Relaxed structures: YCuAs2

Films of YCuAs2 with (100) faces were cut to different thicknesses. Each has the bulk's composition, and bare surfaces. The in-plane lattice was held at the bulk's, and all atoms relaxed.

The (100) surface of YCuAs2 (P4/nmm), 3.9 Å film, relaxed in PBEsol (GPAW):
8
Lattice="3.8674 0 0 0 9.6947 0 0 0 14.9304" pbc="T T F"
As 1.934 5.519 5.766
As 0 0.379 6.734
Cu 0 4.447 6.746
Y 0 7.287 6.935
Y 1.934 2.408 7.995
Cu 1.934 5.248 8.184
As 1.934 9.316 8.196
As 0 4.175 9.164

The (100) surface of YCuAs2 (P4/nmm), 5.8 Å film, relaxed in PBEsol (GPAW):
12
Lattice="3.8674 0 0 0 9.6947 0 0 0 16.8609" pbc="T T F"
As 1.934 6.107 6.224
As 0 0.125 6.497
Y 1.934 2.326 6.578
Cu 0 4.911 6.821
As 1.934 0.096 8.43
As 0 3.094 8.43
Cu 1.934 4.998 8.43
Y 0 7.512 8.43
Cu 0 4.911 10.04
Y 1.934 2.326 10.283
As 0 0.125 10.364
As 1.934 6.107 10.637

The (100) surface of YCuAs2 (P4/nmm), 7.7 Å film, relaxed in PBEsol (GPAW):
16
Lattice="3.8674 0 0 0 9.6947 0 0 0 18.7913" pbc="T T F"
As 1.934 5.779 6.19
As 0 0.139 6.528
Y 1.934 2.496 6.744
Cu 0 4.729 6.928
Y 0 7.376 8.108
As 1.934 0.078 8.23
Cu 1.934 4.8 8.546
As 0 3.069 8.694
As 1.934 6.626 10.097
Cu 0 4.895 10.245
As 0 9.617 10.562
Y 1.934 2.318 10.683
Cu 1.934 4.966 11.863
Y 0 7.199 12.048
As 1.934 9.555 12.263
As 0 3.916 12.601
